Relaxed structures: MnPd2Ga

One point defect at a time was put into MnPd2Ga: Ga vacancy; Pd-on-Ga antisite; Ga-on-Pd antisite. The perfect cell has 32 atoms. Its lattice was held, and the atoms relaxed.

A neutral Ga vacancy in MnPd2Ga (P4/mmm), 32-atom cell, spin-polarized, relaxed in PBEsol:
{"group": "I4/mmm", "cell": {"a": 7.925, "c": 14.466}, "sites": [["Ga", "2a", 0, 0, 0], ["Ga", "4c", 0, 0.5, 0], ["Ga", "4d", 0, 0.5, 0.25], ["Ga", "4e", 0, 0, 0.2522], ["Mn", "8f", 0.25, 0.25, 0.25], ["Mn", "8h", 0.2404, 0.2404, 0.5], ["Pd", "16n", 0, 0.2493, 0.1237], ["Pd", "16n", 0, 0.2505, 0.3729]]}

A neutral Pd-on-Ga antisite in MnPd2Ga (P4/mmm), 32-atom cell, spin-polarized, relaxed in PBEsol:
{"group": "I4/mmm", "cell": {"a": 7.925, "c": 14.466}, "sites": [["Ga", "2a", 0, 0, 0], ["Ga", "4c", 0, 0.5, 0], ["Ga", "4d", 0, 0.5, 0.25], ["Ga", "4e", 0, 0, 0.2487], ["Mn", "8f", 0.25, 0.25, 0.25], ["Mn", "8h", 0.2417, 0.2417, 0.5], ["Pd", "2b", 0, 0, 0.5], ["Pd", "16n", 0, 0.2494, 0.1233], ["Pd", "16n", 0, 0.2516, 0.37]]}

A neutral Ga-on-Pd antisite in MnPd2Ga (P4/mmm), 32-atom cell, spin-polarized, relaxed in PBEsol:
{"group": "Immm", "cell": {"a": 7.925, "b": 7.925, "c": 14.466}, "sites": [["Ga", "2a", 0, 0, 0], ["Ga", "8l", 0, 0.2503, 0.3775], ["Ga", "8l", 0, 0.2577, 0.1301], ["Mn", "8m", 0.2397, 0, 0.1247], ["Mn", "8m", 0.2484, 0.5, 0.1246], ["Pd", "2b", 0, 0.5, 0.5], ["Pd", "2c", 0, 0, 0.5], ["Pd", "2d", 0, 0.5, 0], ["Pd", "4i", 0, 0, 0.2549], ["Pd", "4j", 0, 0.5, 0.2572], ["Pd", "8k", 0.25, 0.25, 0.25], ["Pd", "8n", 0.2453, 0.2475, 0]]}
